Relaxed structures: Mg6ZnAl

One point defect at a time was put into Mg6ZnAl: Mg vacancy (next to 2 Al, 8 Mg and 2 Zn); Mg-on-Al antisite; Zn interstitial. The perfect cell has 32 atoms. Its lattice was held, and the atoms relaxed.

A neutral Mg vacancy (next to 2 Al, 8 Mg and 2 Zn) in Mg6ZnAl (C2/m), 32-atom cell, relaxed in r2SCAN (VASP):
31
Lattice="0.0002 -8.6528 0.0238 8.6528 -0.0002 -0.0238 -2.1873 -2.1873 8.6849" pbc="T T T"
Zn 4.323 -8.47 0.012
Al 6.397 -6.489 0.008
Zn 4.329 -4.509 0.013
Zn 8.648 -4.217 -0.012
Al 1.864 -2.158 0.055
Al 6.799 -2.169 0.056
Mg 4.323 -2.164 1.747
Mg 0.003 -6.493 1.897
Mg 2.092 -8.702 1.981
Mg 6.55 -8.695 1.953
Mg 2.091 -4.282 1.954
Mg 6.551 -4.291 1.956
Mg 4.316 -6.496 2.06
Mg 4.315 -8.7 4.322
Mg 6.474 -6.519 4.324
Mg 4.292 -4.302 4.31
Mg 2.138 -2.189 4.327
Mg 6.487 -2.162 4.299
Mg -0.013 -8.643 4.37
Mg 2.157 -6.487 4.36
Mg 0.012 -4.363 4.369
Mg 2.153 -8.67 6.634
Mg 6.461 -4.344 6.555
Mg 4.303 -6.496 6.731
Mg -0.014 -2.2 6.719
Mg 4.299 -2.2 6.727
Mg 6.458 -8.672 6.796
Mg -0.015 -6.496 6.759
Mg 2.151 -4.354 6.968
Al 0.072 -8.682 8.69
Zn -2.184 -2.288 8.675

A neutral Mg vacancy (next to 2 Al, 8 Mg and 2 Zn) in Mg6ZnAl (C2/m), 32-atom cell, relaxed in PBEsol (VASP):
31
Lattice="-0.0062 -8.6728 0.0219 8.6728 0.0062 -0.0219 -2.1921 -2.1921 8.6676" pbc="T T T"
Zn 4.334 -8.465 0.015
Al 6.419 -6.506 0.005
Zn 4.333 -4.541 0.023
Al 1.781 -2.166 0.084
Al 6.895 -2.165 0.083
Mg 4.331 -2.163 1.707
Mg -0.001 -6.509 1.909
Mg 2.092 -8.714 1.974
Mg 6.558 -8.705 1.956
Mg 2.095 -4.294 1.959
Mg 6.56 -4.303 1.951
Mg 4.32 -6.511 2.066
Mg 4.317 -8.724 4.309
Mg 6.482 -6.531 4.313
Mg 4.293 -4.301 4.297
Mg 2.134 -2.189 4.302
Mg 6.513 -2.16 4.262
Mg -0.015 -8.663 4.355
Mg 2.162 -6.496 4.361
Mg 0.014 -4.369 4.353
Mg 6.474 -4.344 6.505
Mg 2.152 -8.687 6.613
Mg -0.016 -6.499 6.747
Mg 4.308 -6.499 6.726
Mg -0.01 -2.212 6.715
Mg 4.303 -2.208 6.708
Mg 6.469 -8.688 6.76
Mg 2.154 -4.362 7.012
Zn 6.478 -2.244 8.623
Al 0.054 -8.694 8.671
Zn 6.475 -6.458 8.653

A neutral Mg-on-Al antisite in Mg6ZnAl (C2/m), 32-atom cell, relaxed in r2SCAN (VASP):
{"group": "C2/m", "cell": {"a": 12.237, "b": 12.237, "c": 9.219, "beta": 109.83}, "sites": [["Al", "2b", 0, 0.5, 0], ["Al", "4e", 0.25, 0.25, 0], ["Mg", "2a", 0, 0, 0], ["Mg", "4i", 0.1242, 0.5, 0.4999], ["Mg", "4i", 0.1251, 0, 0.4966], ["Mg", "8j", 0.0681, 0.3753, 0.775], ["Mg", "8j", 0.0694, 0.1271, 0.7691], ["Mg", "8j", 0.1247, 0.251, 0.4994], ["Mg", "8j", 0.1813, 0.3754, 0.2257], ["Mg", "8j", 0.185, 0.1273, 0.2301], ["Zn", "4g", 0, 0.2497, 0], ["Zn", "4i", 0.2496, 0, 0.9999]]}

A neutral Mg-on-Al antisite in Mg6ZnAl (C2/m), 32-atom cell, relaxed in PBEsol (VASP):
{"group": "C2/m", "cell": {"a": 12.274, "b": 12.256, "c": 9.205, "beta": 109.89}, "sites": [["Al", "2b", 0, 0.5, 0], ["Al", "4e", 0.25, 0.25, 0], ["Mg", "2a", 0, 0, 0], ["Mg", "4i", 0.1241, 0.5, 0.4998], ["Mg", "4i", 0.1252, 0, 0.497], ["Mg", "8j", 0.0682, 0.3753, 0.775], ["Mg", "8j", 0.0692, 0.127, 0.7687], ["Mg", "8j", 0.1247, 0.2509, 0.4995], ["Mg", "8j", 0.1814, 0.3755, 0.2257], ["Mg", "8j", 0.185, 0.1272, 0.2305], ["Zn", "4g", 0, 0.2493, 0], ["Zn", "4i", 0.2492, 0, 0.9999]]}

A neutral Zn interstitial in Mg6ZnAl (C2/m), 32-atom cell, relaxed in r2SCAN (VASP):
33
Lattice="0.0002 -8.6528 0.0238 8.6528 -0.0002 -0.0238 -2.1873 -2.1873 8.6849" pbc="T T T"
Al 6.581 -6.481 0
Zn 0.115 -4.571 0.017
Zn 4.115 -4.335 0
Zn 5.397 -2.162 0.01
Al 7.823 -2.19 -0.009
Al 2.057 -2.142 -0.001
Mg 6.472 -8.861 1.793
Mg 6.487 -4.123 1.805
Mg 4.398 -6.483 1.916
Mg 2.143 -4.445 2.033
Mg 2.179 -8.537 2.075
Mg -0.058 -6.543 2.052
Mg 4.038 -2.173 2.208
Mg 0.283 -2.115 2.398
Mg 6.433 -6.555 4.235
Mg -0.001 -4.415 4.204
Mg 4.309 -4.377 4.334
Mg 6.432 -2.112 4.26
Mg -0.009 -8.6 4.387
Mg 4.307 -8.617 4.394
Mg 2.19 -6.527 4.391
Mg 2.232 -2.124 4.544
Mg 6.7 -4.324 6.264
Mg 1.87 -4.381 6.499
Mg 6.393 -8.69 6.616
Mg -0.041 -2.079 6.598
Mg -0.078 -6.599 6.668
Mg 2.222 -8.637 6.788
Mg 4.324 -6.298 6.864
Mg 4.314 -2.399 6.897
Zn 1.913 -10.822 8.682
Zn -2.013 -10.667 8.702
Al -0.05 -8.692 8.685

A neutral Zn interstitial in Mg6ZnAl (C2/m), 32-atom cell, relaxed in PBEsol (VASP):
33
Lattice="-0.0062 -8.6728 0.0219 8.6728 0.0062 -0.0219 -2.1921 -2.1921 8.6676" pbc="T T T"
Zn 0.084 -4.628 0.017
Zn 4.116 -4.328 0.001
Zn 5.424 -2.165 0.013
Al 7.86 -2.216 -0.007
Al 2.068 -2.125 0
Mg 6.482 -8.875 1.787
Mg 6.501 -4.136 1.807
Mg 4.4 -6.488 1.911
Mg 2.131 -4.438 2.017
Mg 2.184 -8.557 2.072
Mg -0.06 -6.571 2.061
Mg 4.058 -2.175 2.212
Mg 0.273 -2.102 2.415
Mg 6.443 -6.56 4.222
Mg 0.002 -4.423 4.193
Mg 6.444 -2.105 4.246
Mg 4.309 -4.383 4.32
Mg -0.011 -8.61 4.393
Mg 4.311 -8.626 4.386
Mg 2.19 -6.537 4.379
Mg 2.242 -2.121 4.541
Mg 6.698 -4.312 6.23
Mg 1.886 -4.39 6.479
Mg 6.404 -8.714 6.587
Mg -0.035 -2.089 6.582
Mg -0.097 -6.595 6.666
Mg 2.218 -8.645 6.777
Mg 4.332 -6.316 6.847
Mg 4.322 -2.402 6.885
Zn 1.924 -10.843 8.665
Zn -2.029 -10.699 8.678
Al -0.063 -8.713 8.666
Al 4.405 -8.696 8.666
